Relaxed structures: Ca4Sn3GeN8

In Ca4Sn3GeN8, one Sn atom in 6 was replaced by In, Sb or Bi. All runs used one cell of 32 atoms, in which the atoms and the lattice relaxed.

In substituting for Sn in Ca4Sn3GeN8 (R-3m), 1 in 6, spin-polarized, relaxed in r2SCAN:
{"group": "C2/m", "cell": {"a": 11.343, "b": 6.541, "c": 11.609, "beta": 109.23}, "sites": [["Ca", "4i", 0.2482, 0, 0.2481], ["Ca", "4i", 0.2488, 0, 0.7461], ["Ca", "8j", 0.0012, 0.2501, 0.7513], ["Ge", "2b", 0, 0.5, 0], ["Ge", "2c", 0, 0, 0.5], ["In", "2a", 0, 0, 0], ["N", "4i", 0.1258, 0, 0.3937], ["N", "4i", 0.1279, 0.5, 0.8916], ["N", "4i", 0.13, 0.5, 0.3917], ["N", "4i", 0.1344, 0, 0.8893], ["N", "8j", 0.1163, 0.243, 0.6059], ["N", "8j", 0.1168, 0.2661, 0.1064], ["Sn", "2d", 0, 0.5, 0.5], ["Sn", "4e", 0.25, 0.25, 0], ["Sn", "4f", 0.25, 0.25, 0.5]]}

In substituting for Sn in Ca4Sn3GeN8 (R-3m), 1 in 6, spin-polarized, relaxed in PBEsol (doubtful):
{"group": "C2/m", "cell": {"a": 11.316, "b": 6.529, "c": 11.55, "beta": 109.23}, "sites": [["Ca", "4i", 0.248, 0.5, 0.7475], ["Ca", "4i", 0.2488, 0.5, 0.2465], ["Ca", "8j", 0.0011, 0.25, 0.2519], ["Ge", "2b", 0, 0.5, 0], ["Ge", "2c", 0, 0, 0.5], ["In", "2d", 0, 0.5, 0.5], ["N", "4i", 0.1251, 0.5, 0.893], ["N", "4i", 0.1271, 0, 0.3906], ["N", "4i", 0.1296, 0, 0.8905], ["N", "4i", 0.1338, 0.5, 0.3882], ["N", "8j", 0.1163, 0.2574, 0.1069], ["N", "8j", 0.1172, 0.2337, 0.6075], ["Sn", "2a", 0, 0, 0], ["Sn", "4e", 0.25, 0.25, 0], ["Sn", "4f", 0.25, 0.25, 0.5]]}

Sb substituting for Sn in Ca4Sn3GeN8 (R-3m), 1 in 6, relaxed in r2SCAN:
{"group": "C2/m", "cell": {"a": 11.36, "b": 6.57, "c": 11.621, "beta": 109.12}, "sites": [["Ca", "4i", 0.2496, 0, 0.7476], ["Ca", "4i", 0.2496, 0.5, 0.7483], ["Ca", "8j", 0.0003, 0.2507, 0.7489], ["Ge", "2b", 0, 0.5, 0], ["Ge", "2c", 0, 0, 0.5], ["N", "4i", 0.1264, 0, 0.3936], ["N", "4i", 0.1284, 0.5, 0.8934], ["N", "4i", 0.1302, 0.5, 0.3911], ["N", "4i", 0.1305, 0, 0.8909], ["N", "8j", 0.1158, 0.2561, 0.1058], ["N", "8j", 0.1169, 0.2435, 0.6064], ["Sb", "2a", 0, 0, 0], ["Sn", "2d", 0, 0.5, 0.5], ["Sn", "4e", 0.25, 0.25, 0], ["Sn", "4f", 0.25, 0.25, 0.5]]}

Sb substituting for Sn in Ca4Sn3GeN8 (R-3m), 1 in 6, relaxed in PBEsol:
{"group": "C2/m", "cell": {"a": 11.334, "b": 6.558, "c": 11.565, "beta": 109.16}, "sites": [["Ca", "4i", 0.2495, 0, 0.2479], ["Ca", "4i", 0.2498, 0.5, 0.248], ["Ca", "8j", 0.0003, 0.2492, 0.2488], ["Ge", "2b", 0, 0.5, 0], ["Ge", "2c", 0, 0, 0.5], ["N", "4i", 0.1256, 0.5, 0.8929], ["N", "4i", 0.1278, 0, 0.3925], ["N", "4i", 0.1298, 0.5, 0.3897], ["N", "4i", 0.1298, 0, 0.89], ["N", "8j", 0.1162, 0.2443, 0.6071], ["N", "8j", 0.117, 0.2572, 0.1073], ["Sb", "2d", 0, 0.5, 0.5], ["Sn", "2a", 0, 0, 0], ["Sn", "4e", 0.25, 0.25, 0], ["Sn", "4f", 0.25, 0.25, 0.5]]}

Bi substituting for Sn in Ca4Sn3GeN8 (R-3m), 1 in 6, relaxed in r2SCAN:
{"group": "C2/m", "cell": {"a": 11.432, "b": 6.578, "c": 11.659, "beta": 109.37}, "sites": [["Bi", "2a", 0, 0, 0], ["Ca", "4i", 0.2475, 0, 0.7438], ["Ca", "4i", 0.2498, 0, 0.2508], ["Ca", "8j", 0.001, 0.2517, 0.7495], ["Ge", "2b", 0, 0.5, 0], ["Ge", "2c", 0, 0, 0.5], ["N", "4i", 0.126, 0, 0.3933], ["N", "4i", 0.1299, 0.5, 0.8909], ["N", "4i", 0.1304, 0.5, 0.3927], ["N", "4i", 0.1365, 0, 0.8864], ["N", "8j", 0.1159, 0.2436, 0.6051], ["N", "8j", 0.1182, 0.2735, 0.1083], ["Sn", "2d", 0, 0.5, 0.5], ["Sn", "4e", 0.25, 0.25, 0], ["Sn", "4f", 0.25, 0.25, 0.5]]}

Bi substituting for Sn in Ca4Sn3GeN8 (R-3m), 1 in 6, relaxed in PBEsol:
{"group": "C2/m", "cell": {"a": 11.405, "b": 6.568, "c": 11.599, "beta": 109.37}, "sites": [["Bi", "2d", 0, 0.5, 0.5], ["Ca", "4i", 0.2474, 0.5, 0.2436], ["Ca", "4i", 0.25, 0, 0.2491], ["Ca", "8j", 0.0008, 0.2483, 0.2495], ["Ge", "2b", 0, 0.5, 0], ["Ge", "2c", 0, 0, 0.5], ["N", "4i", 0.1253, 0.5, 0.8925], ["N", "4i", 0.1287, 0, 0.3904], ["N", "4i", 0.13, 0, 0.8916], ["N", "4i", 0.1359, 0.5, 0.3852], ["N", "8j", 0.1161, 0.2566, 0.1061], ["N", "8j", 0.1187, 0.2269, 0.6095], ["Sn", "2a", 0, 0, 0], ["Sn", "4e", 0.25, 0.25, 0], ["Sn", "4f", 0.25, 0.25, 0.5]]}
